Zr6Co8Ni8Ga7 (Fm-3m)

The starting structure is that of Zr6Co16Ge7 (Fm-3m), with the Co on one of its sites replaced by Ni, and Ge replaced by Ga.

Method
VASP relaxed the atoms and the lattice in PBE, with PBE PAW potentials (Co, Ni_pv, Ga_d, Zr_sv), a 520 eV cutoff, Gaussian smearing of 0.1 eV and 4×4×4 k-points along the computed cell's own vectors. The spins are collinear and spin–orbit coupling is left out, so no moment has an orbital part. An atom's moment is the part within a sphere round it, so the atoms' moments needn't add up to the cell's.

Computing times, on virtual CPUs of a shared Intel Xeon server
Method | k-points | Work | Runs | Total CPU time
PBE (VASP) | 4×4×4 | 1 cell of 29 atoms, relaxed | 3 | 2.3 h
A total includes any relaxation, mostly from another method's geometry, and further runs for band edges, spin states, other properties or references, whose cells and meshes can differ.

The PBE formation energy is against the pure elements, each relaxed by the same method, and has no fitted corrections. In a test on known compounds, such values lay typically 0.05 eV per atom from measured enthalpies, and over 0.18 in one case of ten. It doesn't show whether the crystal is stable against other compounds.

Structure
The crystal is cubic (Fm-3m). Its 29-atom cell in extended XYZ format, in Å:
29
Lattice="0 5.8228 5.8228 5.8228 0 5.8228 5.8228 5.8228 0" pbc="T T T"
Co 9.658 7.81 9.658
Co 3.835 1.988 1.988
Co 7.81 9.658 9.658
Co 1.988 1.988 3.835
Co 9.658 9.658 7.81
Co 7.81 7.81 7.81
Co 3.835 3.835 3.835
Co 1.988 3.835 1.988
Ni 4.407 4.407 1.415
Ni 10.23 7.238 7.238
Ni 1.415 4.407 4.407
Ni 7.238 7.238 10.23
Ni 1.415 1.415 1.415
Ni 7.238 10.23 7.238
Ni 10.23 10.23 10.23
Ni 4.407 1.415 4.407
Ga 2.911 0 2.911
Ga 2.911 2.911 0
Ga 0 0 0
Ga 2.911 2.911 5.823
Ga 2.911 5.823 2.911
Ga 0 2.911 2.911
Ga 5.823 2.911 2.911
Zr 3.444 5.823 5.823
Zr 5.823 5.823 3.444
Zr 8.202 5.823 5.823
Zr 5.823 5.823 8.202
Zr 5.823 3.444 5.823
Zr 5.823 8.202 5.823

Spin moments in μB, in the same order of atoms:
PBE: 0.00 0.00 0.00 0.00 0.00 0.00 0.00 0.00 0.00 0.00 0.00 0.00 0.00 0.00 0.00 0.00 0.00 0.00 0.00 0.00 0.00 0.00 0.00 0.00 0.00 0.00 0.00 0.00 0.00

Results
Net spin moment of the 29-atom cell: PBE gives 0.00 μB
Formation energy: PBE gives −0.469 eV/atom
Volume: PBE gives 13.62 Å³ per atom

In PBE the state given has no atom with a moment of 0.1 μB or more, and no gap or one of under 0.1 eV. Its spins started with sizes of 2.5 μB on Co and 1.5 μB on Ni. The crystal was relaxed from a start with parallel spins. No antiparallel start was tried, and one might keep its moments. The relaxation kept the symmetry of the atoms and their starting spins. Any distortions of under 0.02 Å were then averaged out.